AgSbTe (Pnma)

This crystal was derived from AgSbS (Pnma) by replacing S by Te.

How was it computed?
The geometry is from r2SCAN (VASP, 520 eV cutoff) under symmetry constraints. Values from PBEsol (VASP), the machine-learned potential SevenNet-l3i5 and SG4 (VASP) follow a separate relaxation.

Computing times, on virtual CPUs of a shared Intel Xeon server
Method | k-points | One run
r2SCAN (VASP) | 2×7×5 | 3.9 min on 4 CPUs
PBEsol (VASP) | 2×7×5 | 4.3 min on 2 CPUs
SG4 (VASP) | 2×7×5 | 4.9 min on 1 CPU
LAK (VASP) | 2×7×5 | 6.8 min on 4 CPUs
SevenNet-l3i5 | n/a | under 1 s on 1 CPU
One run is the wall time to compute the 12-atom cell from scratch, at fixed geometry with those k-points, plus any analysis of its bands, orbitals and charges, which differs between methods.

SG4 is a GGA for solids, built on the semiclassical atom's expansion to fourth order. The density of states is a broadened average over interpolated bands, and can be 20% or more from the value at the Fermi level itself.

Where are the atoms?
The crystal is orthorhombic (Pnma). Its primitive cell in extended XYZ format, in Å:
12
Lattice="13.3816 0 0 0 4.5902 0 0 0 6.4976" pbc="T T T"
Te 4.501 1.148 2.198
Te 8.881 3.443 4.3
Te 2.19 3.443 5.447
Te 11.191 1.148 1.051
Ag 2.295 1.148 0.478
Ag 11.087 3.443 6.019
Ag 4.396 3.443 3.727
Ag 8.985 1.148 2.77
Sb 0.269 1.148 2.372
Sb 13.112 3.443 4.126
Sb 6.421 3.443 5.621
Sb 6.96 1.148 0.877

What does the calculation predict?
Formation energy (eV/atom): r2SCAN gives −0.063, PBEsol gives 0.020, SevenNet-l3i5 gives −0.062, SG4 gives 0.056
Volume per atom (Å³): r2SCAN gives 33.26, PBEsol gives 32.02, SevenNet-l3i5 gives 33.30, SG4 gives 31.80
Bulk modulus (GPa): r2SCAN gives 39, PBEsol gives 42, SevenNet-l3i5 gives 29
Density of states within 0.4 eV of E_F (states/eV per atom): r2SCAN gives 0.12, PBEsol gives 0.16, SG4 gives 0.16
Shear modulus (GPa): r2SCAN gives 10, PBEsol gives 10, SevenNet-l3i5 gives 7
Debye temperature from elasticity (K): r2SCAN gives 139, PBEsol gives 138, SevenNet-l3i5 gives 115
Highest phonon at Γ (cm⁻¹): PBEsol gives 179, SevenNet-l3i5 gives 164

It has no band gap in r2SCAN, and the states at the Fermi level are mainly Sb p and Te p.

What is known of its stability?
At 0 K, PBEsol finds no imaginary vibration at the zone centre.